Trigonal HfMoCN from first principles

The starting structure is that of NbN (P-6m2), with half of the N replaced by C and Nb replaced by equal parts of Hf and Mo in one ordered arrangement.

Structure relaxed by PBEsol in the program VASP. Relaxed separately: the machine-learned potential PET-OMat-S.

Computing times, on virtual CPUs of a shared server
Method | k-points | One run
PBEsol (VASP) | 15×15×7 | 88 s on 1 CPU
rSCAN (VASP) | 15×15×7 | 2.6 min on 2 CPUs
PET-OMat-S | n/a | under 1 s on 1 CPU
One run is the wall time to compute the 4-atom cell from scratch, at fixed geometry with those k-points, plus any analysis of its bands, orbitals and charges, which differs between methods.

The density of states is a broadened average over interpolated bands, and can be 20% or more from the value at the Fermi level itself. The formation energy's elemental references include diamond-cubic C. The Fermi velocity is from interpolated bands, which at times puts it 10 to 20% too low.

Trigonal, P3m1 (No. 156), with a = 2.969 Å, c = 5.729 Å
C 1c (2/3, 1/3, 0.019)
N 1c (2/3, 1/3, 0.484)
Mo 1b (1/3, 2/3, 0.248)
Hf 1b (1/3, 2/3, 0.749)

Property | PBEsol | PET-OMat-S
Formation energy (eV/atom) | −0.745 | −0.691
Volume per atom (Å³) | 10.94 | 11.21
Bulk modulus (GPa) | n/a | 287
Density of states at E_F (states/eV per atom) | 0.35 | n/a
Mean Fermi velocity (10⁵ m/s) | 3.6 | n/a

It has no band gap in PBEsol, and the states at the Fermi level are mainly Hf d and Mo d.

At 0 K, PET-OMat-S finds no imaginary vibration in a supercell of 16 atoms.